Computed properties of HgGa4P4Se (R3m)

The starting structure is a calculated one, made by putting other elements into a structure from the Materials Project or the Crystallography Open Database and relaxing it with the learned potential PET-OMat.

Our DFT code relaxed the cell in HSE06, with our DFT code's soft PAW datasets, plane waves to 420 eV, Gaussian smearing of 0.02 eV. That geometry also served for r2SCAN+SOC (our DFT code). A copy was also relaxed with r2SCAN (our DFT code).

Computing times, on virtual CPUs of a shared AMD EPYC server
Method | k-points | One run
HSE06 (our DFT code) | 7×7×7 | 63 s on 12 CPUs
HSE06 (VASP) | 4×4×4 | not given
r2SCAN (our DFT code) | 7×7×7 | 2.3 min on 2 CPUs
TM (VASP) | 7×7×7 | not given
r2SCAN+SOC (our DFT code) | 7×7×7 | 3 min on 2 CPUs
HISS+SOC (our DFT code) | 4×4×4 | 3.6 min on 8 CPUs
One run is the wall time to compute the 10-atom cell from scratch, at fixed geometry with those k-points, plus any analysis of its bands, orbitals and charges, which differs between methods. Semilocal runs correct the energies, forces and stresses of HSE06 (VASP) for a coarse k-mesh, and a single run's time leaves them out.

The formation energy's elemental references include orthorhombic P.

The crystal is trigonal (R3m). Its primitive cell in fractional coordinates:
a, b, c = 3.916, 3.916, 16.579 Å; α, β, γ = 96.78°, 90°, 120°
P 0.0493 0.0985 0.1478
P 0.2402 0.4805 0.7208
P 0.4462 0.8923 0.3385
P 0.8432 0.6863 0.5295
Ga 0.1921 0.3841 0.5762
Ga 0.3979 0.7959 0.1938
Ga 0.5888 0.1776 0.7665
Ga 0.795 0.59 0.3851
Se 0.6378 0.2756 0.9134
Hg 0.9997 0.9994 0.9991

At 0 K, PBEsol in our DFT code finds no imaginary vibration at the zone centre, though the machine-learned potential PET-OMat-S finds a vibration that is very soft or unstable.

Band gap (eV): HSE06 gives 1.64, r2SCAN gives 1.20, r2SCAN+SOC gives 1.10
Formation energy (eV/atom): HSE06 gives −0.449, r2SCAN gives −0.446
Volume per atom (Å³): HSE06 gives 21.81, r2SCAN gives 21.68
Harmonic-mean electron mass (m_e): r2SCAN gives 0.108, r2SCAN+SOC gives 0.105

In HSE06 the gap is direct; the valence edge is mainly Se p; the conduction edge is mainly P s and Ga s.